Relaxed structures: SnO

Hydrostatic pressure was applied to SnO. The atoms and the lattice relaxed at each pressure.

SnO (Cmce), unstable to distortion according to a learned potential, relaxed in HSE06+D3 (VASP):
{"group": "Cmce", "cell": {"a": 4.497, "b": 5.263, "c": 12.121}, "sites": [["O", "8f", 0, 0.2149, 0.9388], ["Sn", "8f", 0, 0.1771, 0.1139]]}

SnO (Cmce), at 2 GPa, relaxed in HSE06+D3 (VASP):
{"group": "Cmce", "cell": {"a": 4.497, "b": 5.086, "c": 11.682}, "sites": [["O", "8f", 0, 0.2229, 0.937], ["Sn", "8f", 0, 0.1819, 0.1185]]}

SnO (Cmce), at 2 GPa, relaxed in rev-vdW-DF2 (VASP):
{"group": "Cmce", "cell": {"a": 4.612, "b": 4.97, "c": 11.717}, "sites": [["O", "8f", 0, 0.233, 0.9356], ["Sn", "8f", 0, 0.196, 0.119]]}

SnO (Cmce), at 2 GPa, relaxed in r2SCAN+D3(BJ) (VASP):
{"group": "Cmce", "cell": {"a": 4.516, "b": 5.027, "c": 11.741}, "sites": [["O", "8f", 0, 0.2274, 0.9373], ["Sn", "8f", 0, 0.1853, 0.1186]]}

SnO (Cmce), at 4 GPa, relaxed in HSE06+D3 (VASP):
{"group": "Cmce", "cell": {"a": 4.492, "b": 4.963, "c": 11.443}, "sites": [["O", "8f", 0, 0.2285, 0.9362], ["Sn", "8f", 0, 0.1861, 0.1212]]}

SnO (Cmce), at 4 GPa, relaxed in rev-vdW-DF2 (VASP):
{"group": "Cmce", "cell": {"a": 4.62, "b": 4.832, "c": 11.489}, "sites": [["O", "8f", 0, 0.2391, 0.9346], ["Sn", "8f", 0, 0.2067, 0.1213]]}

SnO (Cmce), at 4 GPa, relaxed in r2SCAN+D3(BJ) (VASP):
{"group": "Cmce", "cell": {"a": 4.512, "b": 4.916, "c": 11.513}, "sites": [["O", "8f", 0, 0.2324, 0.9364], ["Sn", "8f", 0, 0.1902, 0.121]]}

SnO (Cmce), at 6 GPa, relaxed in HSE06+D3 (VASP):
{"group": "Cmce", "cell": {"a": 4.484, "b": 4.871, "c": 11.276}, "sites": [["O", "8f", 0, 0.2325, 0.9357], ["Sn", "8f", 0, 0.1904, 0.1232]]}

SnO (Cmce), at 6 GPa, relaxed in rev-vdW-DF2 (VASP):
{"group": "Cmce", "cell": {"a": 4.631, "b": 4.706, "c": 11.345}, "sites": [["O", "8f", 0, 0.2445, 0.934], ["Sn", "8f", 0, 0.2224, 0.1228]]}

SnO (Cmce), at 6 GPa, relaxed in r2SCAN+D3(BJ) (VASP):
{"group": "Cmce", "cell": {"a": 4.508, "b": 4.823, "c": 11.354}, "sites": [["O", "8f", 0, 0.2362, 0.9359], ["Sn", "8f", 0, 0.1956, 0.1228]]}
